Relaxed structures: Cd2SSe

In Cd2SSe, every Cd atom was replaced by Mg, Zn or Hg. Each began in the structure of Cd2SSe, and the atoms and the lattice relaxed within its symmetry.

Cd2SSe (Cm), relaxed in r2SCAN (VASP):
{"group": "Cm", "cell": {"a": 15.696, "b": 4.255, "c": 10.113, "beta": 105.26}, "sites": [["Cd", "2a", 0.0557, 0.5, 0.1004], ["Cd", "2a", 0.1134, 0.5, 0.7285], ["Cd", "2a", 0.2257, 0, 0.4389], ["Cd", "2a", 0.2773, 0, 0.056], ["Cd", "2a", 0.3892, 0.5, 0.7903], ["Cd", "2a", 0.4395, 0.5, 0.385], ["S", "2a", 0.184, 0.5, 0.9871], ["S", "2a", 0.3476, 0, 0.3145], ["S", "2a", 0.4018, 0, 0.934], ["Se", "2a", 0.0125, 0, 0.6544], ["Se", "2a", 0.0688, 0, 0.2593], ["Se", "2a", 0.2386, 0.5, 0.5975]]}

Cd2SSe (Cm), relaxed in PBEsol (VASP):
{"group": "Cm", "cell": {"a": 15.57, "b": 4.218, "c": 10.033, "beta": 105.31}, "sites": [["Cd", "2a", 0.0557, 0.5, 0.1002], ["Cd", "2a", 0.1134, 0.5, 0.7287], ["Cd", "2a", 0.2259, 0, 0.4388], ["Cd", "2a", 0.2773, 0, 0.0559], ["Cd", "2a", 0.3893, 0.5, 0.7906], ["Cd", "2a", 0.4394, 0.5, 0.3847], ["S", "2a", 0.184, 0.5, 0.9872], ["S", "2a", 0.3475, 0, 0.3144], ["S", "2a", 0.4018, 0, 0.9342], ["Se", "2a", 0.0123, 0, 0.6542], ["Se", "2a", 0.0688, 0, 0.2594], ["Se", "2a", 0.2386, 0.5, 0.5976]]}

Mg2SSe (Cm), relaxed in r2SCAN (VASP):
{"group": "Cm", "cell": {"a": 15.052, "b": 4.119, "c": 9.729, "beta": 104.62}, "sites": [["Mg", "2a", 0.0549, 0.5, 0.1001], ["Mg", "2a", 0.1136, 0.5, 0.73], ["Mg", "2a", 0.2253, 0, 0.4387], ["Mg", "2a", 0.2769, 0, 0.0567], ["Mg", "2a", 0.3887, 0.5, 0.7915], ["Mg", "2a", 0.438, 0.5, 0.3855], ["S", "2a", 0.1847, 0.5, 0.9867], ["S", "2a", 0.3477, 0, 0.3137], ["S", "2a", 0.4022, 0, 0.9336], ["Se", "2a", 0.0135, 0, 0.6549], ["Se", "2a", 0.069, 0, 0.2581], ["Se", "2a", 0.2396, 0.5, 0.5967]]}

Mg2SSe (Cm), relaxed in PBEsol (VASP):
{"group": "Cm", "cell": {"a": 15.008, "b": 4.123, "c": 9.715, "beta": 104.36}, "sites": [["Mg", "2a", 0.0547, 0.5, 0.0998], ["Mg", "2a", 0.1137, 0.5, 0.7302], ["Mg", "2a", 0.2251, 0, 0.4384], ["Mg", "2a", 0.2766, 0, 0.057], ["Mg", "2a", 0.3886, 0.5, 0.7923], ["Mg", "2a", 0.4374, 0.5, 0.3858], ["S", "2a", 0.1851, 0.5, 0.9866], ["S", "2a", 0.3479, 0, 0.3133], ["S", "2a", 0.4022, 0, 0.9336], ["Se", "2a", 0.0137, 0, 0.6547], ["Se", "2a", 0.0689, 0, 0.2578], ["Se", "2a", 0.2401, 0.5, 0.5964]]}

Zn2SSe (Cm), relaxed in r2SCAN (VASP):
{"group": "Cm", "cell": {"a": 14.48, "b": 3.902, "c": 9.315, "beta": 105.71}, "sites": [["S", "2a", 0.1834, 0.5, 0.9879], ["S", "2a", 0.3469, 0, 0.3145], ["S", "2a", 0.4014, 0, 0.9339], ["Se", "2a", 0.0124, 0, 0.6551], ["Se", "2a", 0.0687, 0, 0.2594], ["Se", "2a", 0.238, 0.5, 0.598], ["Zn", "2a", 0.0554, 0.5, 0.0996], ["Zn", "2a", 0.1141, 0.5, 0.73], ["Zn", "2a", 0.2268, 0, 0.4388], ["Zn", "2a", 0.2778, 0, 0.0553], ["Zn", "2a", 0.3896, 0.5, 0.7899], ["Zn", "2a", 0.4394, 0.5, 0.3837]]}

Zn2SSe (Cm), relaxed in PBEsol (VASP):
{"group": "Cm", "cell": {"a": 14.414, "b": 3.883, "c": 9.264, "beta": 105.7}, "sites": [["S", "2a", 0.1835, 0.5, 0.9878], ["S", "2a", 0.347, 0, 0.3144], ["S", "2a", 0.4014, 0, 0.9343], ["Se", "2a", 0.0122, 0, 0.6552], ["Se", "2a", 0.0686, 0, 0.2594], ["Se", "2a", 0.2382, 0.5, 0.5979], ["Zn", "2a", 0.0556, 0.5, 0.099], ["Zn", "2a", 0.1141, 0.5, 0.7297], ["Zn", "2a", 0.2269, 0, 0.4382], ["Zn", "2a", 0.2777, 0, 0.0554], ["Zn", "2a", 0.3896, 0.5, 0.7909], ["Zn", "2a", 0.4391, 0.5, 0.3838]]}

Hg2SSe (Cm), relaxed in r2SCAN (VASP):
{"group": "Cm", "cell": {"a": 15.864, "b": 4.288, "c": 10.218, "beta": 105.47}, "sites": [["Hg", "2a", 0.0569, 0.5, 0.0998], ["Hg", "2a", 0.1131, 0.5, 0.7262], ["Hg", "2a", 0.2255, 0, 0.4382], ["Hg", "2a", 0.2769, 0, 0.0567], ["Hg", "2a", 0.389, 0.5, 0.7922], ["Hg", "2a", 0.44, 0.5, 0.3856], ["S", "2a", 0.1839, 0.5, 0.9859], ["S", "2a", 0.3476, 0, 0.3148], ["S", "2a", 0.4019, 0, 0.9351], ["Se", "2a", 0.0117, 0, 0.6547], ["Se", "2a", 0.0686, 0, 0.2592], ["Se", "2a", 0.2388, 0.5, 0.5976]]}

Hg2SSe (Cm), relaxed in PBEsol (VASP):
{"group": "Cm", "cell": {"a": 15.729, "b": 4.254, "c": 10.137, "beta": 105.44}, "sites": [["Hg", "2a", 0.0566, 0.5, 0.0999], ["Hg", "2a", 0.1132, 0.5, 0.7273], ["Hg", "2a", 0.2257, 0, 0.4384], ["Hg", "2a", 0.2769, 0, 0.0564], ["Hg", "2a", 0.3892, 0.5, 0.792], ["Hg", "2a", 0.4396, 0.5, 0.3852], ["S", "2a", 0.1839, 0.5, 0.9862], ["S", "2a", 0.3475, 0, 0.3145], ["S", "2a", 0.4019, 0, 0.9349], ["Se", "2a", 0.0118, 0, 0.6543], ["Se", "2a", 0.0688, 0, 0.2593], ["Se", "2a", 0.2388, 0.5, 0.5977]]}

Hg2SSe (Cm), held on the lattice of Cd2SSe, relaxed in r2SCAN (VASP):
{"group": "Cm", "cell": {"a": 15.697, "b": 4.255, "c": 10.113, "beta": 105.26}, "sites": [["Hg", "2a", 0.0571, 0.5, 0.0995], ["Hg", "2a", 0.1129, 0.5, 0.725], ["Hg", "2a", 0.2253, 0, 0.438], ["Hg", "2a", 0.2761, 0, 0.0571], ["Hg", "2a", 0.389, 0.5, 0.7937], ["Hg", "2a", 0.4398, 0.5, 0.386], ["S", "2a", 0.1841, 0.5, 0.9851], ["S", "2a", 0.348, 0, 0.3146], ["S", "2a", 0.402, 0, 0.9358], ["Se", "2a", 0.0116, 0, 0.6548], ["Se", "2a", 0.0687, 0, 0.2591], ["Se", "2a", 0.2394, 0.5, 0.5974]]}

Hg2SSe (Cm), held on the lattice of Cd2SSe, relaxed in PBEsol (VASP):
{"group": "Cm", "cell": {"a": 15.57, "b": 4.218, "c": 10.033, "beta": 105.31}, "sites": [["Hg", "2a", 0.0568, 0.5, 0.0998], ["Hg", "2a", 0.1127, 0.5, 0.7259], ["Hg", "2a", 0.2262, 0, 0.4387], ["Hg", "2a", 0.276, 0, 0.0564], ["Hg", "2a", 0.3893, 0.5, 0.7936], ["Hg", "2a", 0.4396, 0.5, 0.3848], ["S", "2a", 0.1838, 0.5, 0.9852], ["S", "2a", 0.3479, 0, 0.3141], ["S", "2a", 0.4019, 0, 0.9359], ["Se", "2a", 0.0113, 0, 0.654], ["Se", "2a", 0.0692, 0, 0.2596], ["Se", "2a", 0.2393, 0.5, 0.5979]]}
